Relaxed structures: LuCuO2

In LuCuO2 at 1.5 GPa, every Cu atom was replaced by Na or Ag. Each began in the structure of LuCuO2, and the atoms and the lattice relaxed at 1.5 GPa within its symmetry.

LuCuO2 (R-3m), at 1.5 GPa, relaxed in vdW-DF (SIESTA):
{"group": "R-3m", "cell": {"a": 3.482, "c": 17.599}, "sites": [["Cu", "3a", 0, 0, 0], ["Lu", "3b", 0, 0, 0.5], ["O", "6c", 0, 0, 0.1067]]}

LuNaO2 (R-3m), at 1.5 GPa, relaxed in r2SCAN (VASP):
{"group": "R-3m", "cell": {"a": 3.382, "c": 19.222}, "sites": [["Lu", "3b", 0, 0, 0.5], ["Na", "3a", 0, 0, 0], ["O", "6c", 0, 0, 0.1094]]}

LuNaO2 (R-3m), at 1.5 GPa, relaxed in PBEsol (VASP):
{"group": "R-3m", "cell": {"a": 3.367, "c": 19.188}, "sites": [["Lu", "3b", 0, 0, 0.5], ["Na", "3a", 0, 0, 0], ["O", "6c", 0, 0, 0.1097]]}

LuNaO2 (R-3m), at 1.5 GPa, relaxed in vdW-DF (SIESTA):
{"group": "R-3m", "cell": {"a": 3.446, "c": 19.572}, "sites": [["Lu", "3b", 0, 0, 0.5], ["Na", "3a", 0, 0, 0], ["O", "6c", 0, 0, 0.1094]]}

LuAgO2 (R-3m), at 1.5 GPa, relaxed in r2SCAN (VASP):
{"group": "R-3m", "cell": {"a": 3.392, "c": 18.673}, "sites": [["Ag", "3a", 0, 0, 0], ["Lu", "3b", 0, 0, 0.5], ["O", "6c", 0, 0, 0.1102]]}

LuAgO2 (R-3m), at 1.5 GPa, relaxed in PBEsol (VASP):
{"group": "R-3m", "cell": {"a": 3.379, "c": 18.466}, "sites": [["Ag", "3a", 0, 0, 0], ["Lu", "3b", 0, 0, 0.5], ["O", "6c", 0, 0, 0.1102]]}

LuAgO2 (R-3m), at 1.5 GPa, relaxed in vdW-DF (SIESTA):
{"group": "R-3m", "cell": {"a": 3.464, "c": 19.201}, "sites": [["Ag", "3a", 0, 0, 0], ["Lu", "3b", 0, 0, 0.5], ["O", "6c", 0, 0, 0.111]]}
